Relaxed structures: RuPtNi2Al2

The outermost plane of Al on both faces of a (110) film of RuPtNi2Al2 was replaced by Cu, Ge or Ag. The film has 24 atoms in its cell. They relaxed, at the in-plane lattice that an earlier step gave it.

A (110) film of RuPtNi2Al2, about 8 Å thick, relaxed in PBEsol:
24
Lattice="9.6718 0 0 0 3.9444 0 0 0 18.9165" pbc="T T F"
Al 5.045 0 6.309
Al 8.062 0 6.369
Pt 1.462 0 6.625
Ru 3.419 1.972 6.621
Ni 6.533 1.972 6.555
Ni 9.414 1.972 6.7
Ru 3.4 0 8.354
Ni 6.47 0 8.456
Ni 9.385 0 8.509
Pt 1.547 1.972 8.505
Al 5.029 1.972 8.472
Al 7.936 1.972 8.481
Pt 1.547 0 10.412
Al 5.029 0 10.445
Al 7.936 0 10.436
Ni 9.385 1.972 10.408
Ni 6.47 1.972 10.461
Ru 3.4 1.972 10.563
Ni 9.414 0 12.217
Ru 3.419 0 12.296
Pt 1.462 1.972 12.292
Ni 6.533 0 12.361
Al 8.062 1.972 12.547
Al 5.045 1.972 12.608

A (110) film of RuPtNi2Al2, about 8 Å thick, relaxed in r2SCAN:
24
Lattice="9.6718 0 0 0 3.9444 0 0 0 18.9165" pbc="T T F"
Al 5.07 0 6.311
Al 8.053 0 6.372
Ni 6.538 1.972 6.546
Pt 1.449 0 6.606
Ru 3.441 1.972 6.594
Ni 9.396 1.972 6.695
Ru 3.419 0 8.323
Ni 6.463 0 8.461
Ni 9.371 0 8.508
Pt 1.546 1.972 8.497
Al 5.027 1.972 8.469
Al 7.927 1.972 8.48
Pt 1.546 0 10.419
Al 5.027 0 10.448
Al 7.927 0 10.436
Ni 9.371 1.972 10.409
Ni 6.463 1.972 10.455
Ru 3.419 1.972 10.594
Ni 9.396 0 12.221
Ru 3.441 0 12.322
Pt 1.449 1.972 12.311
Ni 6.538 0 12.371
Al 8.053 1.972 12.544
Al 5.07 1.972 12.605

A (110) film of RuPtNi2Al2, about 8 Å thick, with Cu for the outermost Al, spin-polarized, relaxed in PBEsol:
24
Lattice="9.6718 0 0 0 3.9444 0 0 0 19.3004" pbc="T T F"
Cu 5.104 0 6.683
Cu 7.988 0 6.715
Pt 1.446 0 6.832
Ni 6.501 1.972 6.797
Ni 9.487 1.972 6.841
Ru 3.383 1.972 6.861
Ru 3.365 0 8.57
Al 7.979 1.972 8.624
Ni 6.519 0 8.688
Ni 9.379 0 8.71
Pt 1.515 1.972 8.716
Al 5.036 1.972 8.663
Pt 1.515 0 10.585
Al 5.036 0 10.638
Ni 6.519 1.972 10.612
Ni 9.379 1.972 10.591
Al 7.979 0 10.677
Ru 3.365 1.972 10.73
Ru 3.383 0 12.44
Ni 6.501 0 12.503
Ni 9.487 0 12.459
Pt 1.446 1.972 12.469
Cu 5.104 1.972 12.618
Cu 7.988 1.972 12.585

A (110) film of RuPtNi2Al2, about 8 Å thick, with Ge for the outermost Al, relaxed in PBEsol:
24
Lattice="9.6718 0 0 0 3.9444 0 0 0 19.3004" pbc="T T F"
Ge 4.983 0 6.452
Ge 8.096 0 6.551
Ni 6.488 1.972 6.728
Pt 1.494 0 6.819
Ru 3.465 1.972 6.821
Ni 9.376 1.972 6.832
Ru 3.416 0 8.559
Ni 6.478 0 8.569
Ni 9.378 0 8.688
Pt 1.547 1.972 8.685
Al 5.047 1.972 8.707
Al 7.935 1.972 8.693
Pt 1.547 0 10.616
Al 5.047 0 10.594
Al 7.935 0 10.607
Ni 9.378 1.972 10.613
Ru 3.416 1.972 10.741
Ni 6.478 1.972 10.731
Ru 3.465 0 12.479
Ni 9.376 0 12.468
Pt 1.494 1.972 12.481
Ni 6.488 0 12.573
Ge 8.096 1.972 12.749
Ge 4.983 1.972 12.848

A (110) film of RuPtNi2Al2, about 8 Å thick, with Ge for the outermost Al, relaxed in r2SCAN:
24
Lattice="9.6718 0 0 0 3.9444 0 0 0 19.3004" pbc="T T F"
Ge 5.003 0 6.441
Ge 8.092 0 6.553
Ni 6.498 1.972 6.717
Pt 1.484 0 6.803
Ru 3.482 1.972 6.797
Ni 9.359 1.972 6.825
Ru 3.438 0 8.532
Ni 6.467 0 8.573
Ni 9.366 0 8.691
Pt 1.546 1.972 8.678
Al 5.043 1.972 8.703
Al 7.925 1.972 8.693
Pt 1.546 0 10.623
Al 5.043 0 10.597
Al 7.925 0 10.607
Ni 9.366 1.972 10.61
Ni 6.467 1.972 10.728
Ru 3.438 1.972 10.768
Ru 3.482 0 12.503
Ni 9.359 0 12.475
Pt 1.484 1.972 12.497
Ni 6.498 0 12.584
Ge 8.092 1.972 12.747
Ge 5.003 1.972 12.86

A (110) film of RuPtNi2Al2, about 8 Å thick, with Ag for the outermost Al, spin-polarized, relaxed in PBEsol:
24
Lattice="9.6718 0 0 0 3.9444 0 0 0 19.3004" pbc="T T F"
Ag 5.062 0 6.284
Ag 8.036 0 6.378
Pt 1.472 0 6.836
Ni 6.492 1.972 6.844
Ru 3.294 1.972 6.853
Ni 9.583 1.972 6.857
Ru 3.389 0 8.57
Ni 6.505 0 8.637
Al 7.979 1.972 8.649
Ni 9.361 0 8.674
Pt 1.51 1.972 8.747
Al 5.02 1.972 8.673
Pt 1.51 0 10.553
Al 5.02 0 10.627
Ni 9.361 1.972 10.627
Al 7.979 0 10.652
Ru 3.389 1.972 10.731
Ni 6.505 1.972 10.664
Ru 3.294 0 12.448
Ni 9.583 0 12.444
Ni 6.492 0 12.457
Pt 1.472 1.972 12.465
Ag 8.036 1.972 12.922
Ag 5.062 1.972 13.016

A (110) film of RuPtNi2Al2, about 8 Å thick, with Ag for the outermost Al, spin-polarized, relaxed in r2SCAN (doubtful):
24
Lattice="9.6718 0 0 0 3.9444 0 0 0 19.3004" pbc="T T F"
Ag 5.096 0 6.24
Ag 8.046 0 6.229
Pt 1.449 0 6.765
Ru 3.261 1.972 6.802
Ni 6.562 1.972 6.868
Ni 9.549 1.972 6.855
Ru 3.403 0 8.578
Ni 6.511 0 8.605
Ni 9.331 0 8.599
Pt 1.481 1.972 8.741
Al 5.027 1.972 8.671
Al 7.988 1.972 8.701
Pt 1.481 0 10.559
Al 5.027 0 10.63
Al 7.988 0 10.6
Ru 3.403 1.972 10.722
Ni 6.511 1.972 10.695
Ni 9.331 1.972 10.701
Ni 6.562 0 12.433
Ni 9.549 0 12.446
Ru 3.261 0 12.499
Pt 1.449 1.972 12.535
Ag 5.096 1.972 13.061
Ag 8.046 1.972 13.072
